Relaxed structures: Ge2BiSb3Te8

In Ge2BiSb3Te8, every Te atom was replaced by S or Se. Each began in the structure of Ge2BiSb3Te8, and the atoms and the lattice relaxed within its symmetry.

Ge2BiSb3Te8 (C222), unstable to distortion according to a learned potential, relaxed in PBE (VASP):
{"group": "C222", "cell": {"a": 8.678, "b": 12.148, "c": 8.703}, "sites": [["Bi", "2d", 0, 0, 0.5], ["Ge", "4k", 0.25, 0.25, 0.7495], ["Sb", "2b", 0, 0.5, 0], ["Sb", "4k", 0.25, 0.25, 0.2496], ["Te", "4g", 0, 0.2471, 0], ["Te", "4h", 0, 0.2603, 0.5], ["Te", "8l", 0.242, 0.0038, 0.7645]]}

Ge2BiSb3S8 (C222), unstable to distortion according to a learned potential, relaxed in PBE (VASP):
{"group": "C222", "cell": {"a": 7.819, "b": 10.916, "c": 7.819}, "sites": [["Bi", "2d", 0, 0, 0.5], ["Ge", "4k", 0.25, 0.25, 0.7509], ["S", "4g", 0, 0.2497, 0], ["S", "4h", 0, 0.256, 0.5], ["S", "8l", 0.2474, 0.4992, 0.7555], ["Sb", "2b", 0, 0.5, 0], ["Sb", "4k", 0.25, 0.25, 0.2493]]}

Ge2BiSb3Se8 (C222), unstable to distortion according to a learned potential, relaxed in PBE (VASP):
{"group": "C222", "cell": {"a": 8.159, "b": 11.375, "c": 8.159}, "sites": [["Bi", "2d", 0, 0, 0.5], ["Ge", "4k", 0.25, 0.25, 0.7505], ["Sb", "2b", 0, 0.5, 0], ["Sb", "4k", 0.25, 0.25, 0.2497], ["Se", "4g", 0, 0.2474, 0], ["Se", "4h", 0, 0.2583, 0.5], ["Se", "8l", 0.2487, 0.4978, 0.756]]}
